Relaxed structures: LuAuSn

In LuAuSn, every Au atom was replaced by Cd or Hg. Each began in the structure of LuAuSn, and the atoms and the lattice relaxed within its symmetry.

LuAuSn (F-43m), relaxed in PBEsol (VASP):
{"group": "F-43m", "cell": {"a": 6.558}, "sites": [["Au", "4d", 0.25, 0.25, 0.75], ["Lu", "4b", 0, 0, 0.5], ["Sn", "4a", 0, 0, 0]]}

LuAuSn (F-43m), relaxed in rSCAN (GPAW):
{"group": "F-43m", "cell": {"a": 6.61}, "sites": [["Au", "4d", 0.25, 0.25, 0.75], ["Lu", "4b", 0, 0, 0.5], ["Sn", "4a", 0, 0, 0]]}

LuAuSn (F-43m), relaxed in optB88-vdW (SIESTA):
{"group": "F-43m", "cell": {"a": 6.658}, "sites": [["Au", "4d", 0.25, 0.25, 0.75], ["Lu", "4b", 0, 0, 0.5], ["Sn", "4a", 0, 0, 0]]}

LuCdSn (F-43m), relaxed in PBE (GPAW):
{"group": "F-43m", "cell": {"a": 6.87}, "sites": [["Cd", "4d", 0.25, 0.25, 0.75], ["Lu", "4b", 0, 0, 0.5], ["Sn", "4a", 0, 0, 0]]}

LuCdSn (F-43m), relaxed in rSCAN (GPAW):
{"group": "F-43m", "cell": {"a": 6.793}, "sites": [["Cd", "4d", 0.25, 0.25, 0.75], ["Lu", "4b", 0, 0, 0.5], ["Sn", "4a", 0, 0, 0]]}

LuCdSn (F-43m), relaxed in optB88-vdW (SIESTA):
{"group": "F-43m", "cell": {"a": 6.874}, "sites": [["Cd", "4d", 0.25, 0.25, 0.75], ["Lu", "4b", 0, 0, 0.5], ["Sn", "4a", 0, 0, 0]]}

LuHgSn (F-43m), relaxed in PBE (GPAW):
{"group": "F-43m", "cell": {"a": 6.911}, "sites": [["Hg", "4d", 0.25, 0.25, 0.75], ["Lu", "4b", 0, 0, 0.5], ["Sn", "4a", 0, 0, 0]]}

LuHgSn (F-43m), relaxed in rSCAN (GPAW):
{"group": "F-43m", "cell": {"a": 6.841}, "sites": [["Hg", "4d", 0.25, 0.25, 0.75], ["Lu", "4b", 0, 0, 0.5], ["Sn", "4a", 0, 0, 0]]}

LuHgSn (F-43m), relaxed in optB88-vdW (SIESTA):
{"group": "F-43m", "cell": {"a": 6.853}, "sites": [["Hg", "4d", 0.25, 0.25, 0.75], ["Lu", "4b", 0, 0, 0.5], ["Sn", "4a", 0, 0, 0]]}

LuHgSn (F-43m), held on the lattice of LuAuSn, relaxed in PBEsol (VASP):
{"group": "F-43m", "cell": {"a": 6.558}, "sites": [["Hg", "4d", 0.25, 0.25, 0.75], ["Lu", "4b", 0, 0, 0.5], ["Sn", "4a", 0, 0, 0]]}

LuHgSn (F-43m), held on the lattice of LuAuSn, relaxed in PBE (GPAW):
{"group": "F-43m", "cell": {"a": 6.658}, "sites": [["Hg", "4d", 0.25, 0.25, 0.75], ["Lu", "4b", 0, 0, 0.5], ["Sn", "4a", 0, 0, 0]]}

LuHgSn (F-43m), held on the lattice of LuAuSn, relaxed in rSCAN (GPAW):
{"group": "F-43m", "cell": {"a": 6.61}, "sites": [["Hg", "4d", 0.25, 0.25, 0.75], ["Lu", "4b", 0, 0, 0.5], ["Sn", "4a", 0, 0, 0]]}

LuHgSn (F-43m), held on the lattice of LuAuSn, relaxed in optB88-vdW (SIESTA):
{"group": "F-43m", "cell": {"a": 6.659}, "sites": [["Hg", "4d", 0.25, 0.25, 0.75], ["Lu", "4b", 0, 0, 0.5], ["Sn", "4a", 0, 0, 0]]}
